Relaxed structures: Na3CuO2

In Na3CuO2, one Cu atom in 4 was replaced by Co, Zn or Pt. All runs used one cell of 24 atoms, in which the atoms and the lattice relaxed.

Na3CuO2 (R-3c), relaxed in PBE (VASP):
{"group": "R-3c", "cell": {"a": 6.783, "c": 13.721}, "sites": [["Cu", "6b", 0, 0, 0], ["Na", "18e", 0, 0.2589, 0.25], ["O", "12c", 0, 0, 0.132]]}

Co substituting for Cu in Na3CuO2 (R-3c), 1 in 4, spin-polarized, relaxed in PBE (VASP):
{"group": "R-3", "cell": {"a": 6.833, "c": 27.277}, "sites": [["Co", "3a", 0, 0, 0], ["Cu", "3b", 0, 0, 0.5], ["Cu", "6c", 0, 0, 0.2486], ["Na", "18f", 0.0024, 0.7416, 0.1245], ["Na", "18f", 0.0043, 0.2601, 0.3735], ["O", "6c", 0, 0, 0.0644], ["O", "6c", 0, 0, 0.1823], ["O", "6c", 0, 0, 0.3149], ["O", "6c", 0, 0, 0.4336]]}

Zn substituting for Cu in Na3CuO2 (R-3c), 1 in 4, relaxed in PBE (VASP):
{"group": "R-3", "cell": {"a": 6.887, "c": 27.615}, "sites": [["Cu", "3b", 0, 0, 0.5], ["Cu", "6c", 0, 0, 0.2491], ["Na", "18f", 0.0008, 0.7414, 0.1257], ["Na", "18f", 0.0183, 0.2611, 0.3765], ["O", "6c", 0, 0, 0.0661], ["O", "6c", 0, 0, 0.1833], ["O", "6c", 0, 0, 0.3154], ["O", "6c", 0, 0, 0.4343], ["Zn", "3a", 0, 0, 0]]}

Pt substituting for Cu in Na3CuO2 (R-3c), 1 in 4, spin-polarized, relaxed in PBE (VASP):
{"group": "R-3", "cell": {"a": 6.857, "c": 27.615}, "sites": [["Cu", "3b", 0, 0, 0.5], ["Cu", "6c", 0, 0, 0.2497], ["Na", "18f", 0.0003, 0.2616, 0.126], ["Na", "18f", 0.0095, 0.7497, 0.3743], ["O", "6c", 0, 0, 0.0705], ["O", "6c", 0, 0, 0.1841], ["O", "6c", 0, 0, 0.3152], ["O", "6c", 0, 0, 0.4343], ["Pt", "3a", 0, 0, 0]]}
